Computed properties of MgScZn (P4/nmm)

MgScZn was derived from MgHfZn (P4/nmm) by replacing Hf by Sc.

Structure relaxed by r2SCAN in our DFT code. Relaxed separately: the hybrid HSE06 (our DFT code), PBEsol (our DFT code) and the machine-learned potential PET-OMat-S.

Computing times, on virtual CPUs of a shared AMD EPYC server
Method | k-points | One run
r2SCAN (our DFT code) | 12×12×4 | 46 s on 1 CPU
PBEsol (our DFT code) | 12×12×4 | 32 s on 1 CPU
r2SCAN+rVV10 (our DFT code) | 12×12×4 | 59 s on 1 CPU
TM (VASP) | 12×12×4 | not given
HSE06 (our DFT code) | 10×10×3 | 52 s on 4 CPUs
PET-OMat-S | n/a | under 1 s on 1 CPU
One run is the wall time to compute the 6-atom cell from scratch, at fixed geometry with those k-points, plus any analysis of its bands, orbitals and charges, which differs between methods.

HSE06 tends to make a metal's bands too wide and its moments too large, so a GGA is often nearer to measurement. The density of states is a broadened average over interpolated bands, and can be 20% or more from the value at the Fermi level itself.

The crystal is tetragonal (P4/nmm). Its primitive cell in extended XYZ format, in Å:
6
Lattice="3.2388 0 0 0 3.2388 0 0 0 11.3288" pbc="T T T"
Mg 1.619 0 1.078
Mg 0 1.619 10.251
Zn 1.619 0 8.597
Zn 0 1.619 2.732
Sc 1.619 0 4.485
Sc 0 1.619 6.844

Property | Method and value
Formation energy (eV/atom) | r2SCAN gives −0.179, HSE06 gives −0.165, PBEsol gives −0.166, PET-OMat-S gives −0.174
Volume per atom (Å³) | r2SCAN gives 19.81, HSE06 gives 20.25, PBEsol gives 19.40, PET-OMat-S gives 20.22
Bulk modulus (GPa) | PBEsol gives 58, PET-OMat-S gives 52
Density of states at E_F (states/eV per atom) | r2SCAN gives 0.71, HSE06 gives 0.55, PBEsol gives 0.71
Shear modulus (GPa) | PBEsol gives 41, PET-OMat-S gives 33
Debye temperature from elasticity (K) | PBEsol gives 398, PET-OMat-S gives 363
Highest phonon at Γ (cm⁻¹) | PBEsol gives 250, PET-OMat-S gives 237

It has no band gap in r2SCAN, and the states at the Fermi level are mainly Sc d. It has none in HSE06 either.

At 0 K, PBEsol finds no imaginary vibration at the zone centre.